Relaxed structures: CoSeS

Sheets with different numbers of (0001) layers were taken from layered CoSeS, stacked as in the bulk. Each sheet stands free in vacuum, and its atoms and in-plane lattice relaxed.

CoSeS (P3m1), relaxed in r2SCAN+rVV10 (our DFT code):
{"group": "P3m1", "cell": {"a": 3.353, "c": 5.072}, "sites": [["Co", "1b", "1/3", "2/3", 0.0017], ["S", "1a", 0, 0, 0.7882], ["Se", "1c", "2/3", "1/3", 0.2698]]}

CoSeS (P3m1), relaxed in rVV10 (our DFT code):
{"group": "P3m1", "cell": {"a": 3.418, "c": 5.132}, "sites": [["Co", "1b", "1/3", "2/3", 0.0003], ["S", "1a", 0, 0, 0.788], ["Se", "1c", "2/3", "1/3", 0.2713]]}

CoSeS (P3m1), relaxed in LDA (VASP):
{"group": "P3m1", "cell": {"a": 3.33, "c": 4.753}, "sites": [["Co", "1b", "1/3", "2/3", 0.0017], ["S", "1a", 0, 0, 0.7787], ["Se", "1c", "2/3", "1/3", 0.2793]]}

A sheet of CoSeS (P3m1), 1 layer, relaxed in r2SCAN+rVV10 (our DFT code):
3
Lattice="3.2213 0 0 -1.6107 2.7898 0 0 0 15.4809" pbc="T T F"
S 1.611 0.93 6.408
Co 0 0 7.566
Se 0 1.86 9.096

A sheet of CoSeS (P3m1), 1 layer, relaxed in rVV10 (our DFT code):
3
Lattice="3.2935 0 0 -1.6467 2.8522 0 0 0 15.4809" pbc="T T F"
S 1.647 0.951 6.408
Co 0 0 7.548
Se 0 1.901 9.114

A sheet of CoSeS (P3m1), 1 layer, relaxed in LDA (VASP):
3
Lattice="3.1735 0 0 -1.5868 2.7484 0 0 0 15.4809" pbc="T T F"
S 1.587 0.916 6.432
Co 0 0 7.553
Se 0 1.832 9.086

A sheet of CoSeS (P3m1), 2 layers, relaxed in r2SCAN+rVV10 (our DFT code):
6
Lattice="3.3055 0 0 -1.6528 2.8626 0 0 0 20.614" pbc="T T F"
S 1.653 0.954 6.438
Co 0 0 7.558
Se 0 1.908 8.973
S 1.653 0.954 11.654
Co 0 0 12.739
Se 0 1.908 14.179

A sheet of CoSeS (P3m1), 2 layers, relaxed in rVV10 (our DFT code):
6
Lattice="3.3717 0 0 -1.6859 2.92 0 0 0 20.614" pbc="T T F"
S 1.686 0.973 6.391
Co 0 0 7.499
Se 0 1.947 8.955
S 1.686 0.973 11.684
Co 0 0 12.77
Se 0 1.947 14.241

A sheet of CoSeS (P3m1), 2 layers, relaxed in LDA (VASP):
6
Lattice="3.2807 0 0 -1.6404 2.8412 0 0 0 20.614" pbc="T T F"
S 1.64 0.947 6.628
Co 0 0 7.7
Se 0 1.894 9.087
S 1.64 0.947 11.538
Co 0 0 12.594
Se 0 1.894 13.994

A sheet of CoSeS (P3m1), 3 layers, relaxed in r2SCAN+rVV10 (our DFT code):
9
Lattice="3.3179 0 0 -1.6589 2.8734 0 0 0 25.7471" pbc="T T F"
S 1.659 0.958 6.432
Co 0 0 7.545
Se 0 1.916 8.95
S 1.659 0.958 11.635
Co 0 0 12.733
Se 0 1.916 14.122
S 1.659 0.958 16.797
Co 0 0 17.88
Se 0 1.916 19.315

A sheet of CoSeS (P3m1), 3 layers, relaxed in rVV10 (our DFT code):
9
Lattice="3.3855 0 0 -1.6927 2.9319 0 0 0 25.7471" pbc="T T F"
S 1.693 0.977 6.369
Co 0 0 7.469
Se 0 1.955 8.913
S 1.693 0.977 11.622
Co 0 0 12.72
Se 0 1.955 14.141
S 1.693 0.977 16.849
Co 0 0 17.932
Se 0 1.955 19.395

A sheet of CoSeS (P3m1), 3 layers, relaxed in LDA (VASP):
9
Lattice="3.3004 0 0 -1.6502 2.8582 0 0 0 25.7471" pbc="T T F"
S 1.65 0.953 6.83
Co 0 0 7.888
Se 0 1.905 9.257
S 1.65 0.953 11.662
Co 0 0 12.731
Se 0 1.905 14.074
S 1.65 0.953 16.493
Co 0 0 17.543
Se 0 1.905 18.931
